Relaxed structures: LiYAlSi2

One point defect at a time was put into LiYAlSi2: Li vacancy; Al vacancy; Li-on-Al antisite. The perfect cell has 35 atoms. Its lattice was held, and the atoms relaxed.

A neutral Li vacancy in LiYAlSi2 (Imm2), 35-atom cell, relaxed in PBE (VASP):
{"group": "C2", "cell": {"a": 17.143, "b": 8.56, "c": 9.787, "beta": 110.98}, "sites": [["Al", "2b", 0, 0.8435, 0.5], ["Al", "4c", 0.0699, 0.3345, 0.2106], ["Al", "4c", 0.1427, 0.8427, 0.9285], ["Al", "4c", 0.2142, 0.3438, 0.6425], ["Li", "4c", 0.0717, 0.5713, 0.7142], ["Li", "4c", 0.1425, 0.0688, 0.4295], ["Li", "4c", 0.2147, 0.5709, 0.1433], ["Si", "4c", 0.0101, 0.8608, 0.2468], ["Si", "4c", 0.0613, 0.3598, 0.4682], ["Si", "4c", 0.0823, 0.3696, 0.9587], ["Si", "4c", 0.1334, 0.8602, 0.1854], ["Si", "4c", 0.1538, 0.8614, 0.6739], ["Si", "4c", 0.2048, 0.36, 0.8977], ["Si", "4c", 0.2225, 0.3591, 0.3863], ["Y", "2a", 0, 0.6562, 0], ["Y", "4c", 0.0714, 0.151, 0.7159], ["Y", "4c", 0.1434, 0.6503, 0.4302], ["Y", "4c", 0.2126, 0.1509, 0.1415]]}

A neutral Al vacancy in LiYAlSi2 (Imm2), 35-atom cell, relaxed in PBE (VASP):
{"group": "C2", "cell": {"a": 17.143, "b": 8.56, "c": 9.787, "beta": 110.98}, "sites": [["Al", "4c", 0.0722, 0.482, 0.7141], ["Al", "4c", 0.1434, 0.9824, 0.4316], ["Al", "4c", 0.2156, 0.4885, 0.1388], ["Li", "2b", 0, 0.2083, 0.5], ["Li", "4c", 0.073, 0.7102, 0.2204], ["Li", "4c", 0.1452, 0.2123, 0.9282], ["Li", "4c", 0.2149, 0.7137, 0.6459], ["Si", "4c", 0.0079, 0.0002, 0.7494], ["Si", "4c", 0.0615, 0.5042, 0.9684], ["Si", "4c", 0.0808, 0.503, 0.4572], ["Si", "4c", 0.1307, 0.0106, 0.683], ["Si", "4c", 0.1482, 0.0006, 0.1726], ["Si", "4c", 0.2042, 0.5003, 0.3933], ["Si", "4c", 0.2246, 0.5113, 0.8824], ["Y", "2b", 0, 0.7959, 0.5], ["Y", "4c", 0.0715, 0.291, 0.2127], ["Y", "4c", 0.1414, 0.7984, 0.9302], ["Y", "4c", 0.2164, 0.2961, 0.6437]]}

A neutral Li-on-Al antisite in LiYAlSi2 (Imm2), 35-atom cell, relaxed in PBE (VASP):
{"group": "C2", "cell": {"a": 17.143, "b": 8.56, "c": 9.787, "beta": 110.98}, "sites": [["Al", "4c", 0.0717, 0.4829, 0.7144], ["Al", "4c", 0.1434, 0.9827, 0.4299], ["Al", "4c", 0.2143, 0.488, 0.1408], ["Li", "2a", 0, 0.984, 0], ["Li", "2b", 0, 0.2103, 0.5], ["Li", "4c", 0.0732, 0.7113, 0.2196], ["Li", "4c", 0.1436, 0.2114, 0.9277], ["Li", "4c", 0.2145, 0.7137, 0.644], ["Si", "4c", 0.0098, 0.003, 0.7453], ["Si", "4c", 0.0613, 0.5052, 0.9687], ["Si", "4c", 0.0806, 0.5035, 0.4586], ["Si", "4c", 0.1327, 0.0063, 0.6822], ["Si", "4c", 0.1515, 0.002, 0.1736], ["Si", "4c", 0.2041, 0.5038, 0.3959], ["Si", "4c", 0.2236, 0.506, 0.8848], ["Y", "2b", 0, 0.7952, 0.5], ["Y", "4c", 0.0723, 0.294, 0.2158], ["Y", "4c", 0.1443, 0.7959, 0.9283], ["Y", "4c", 0.2151, 0.2956, 0.6429]]}
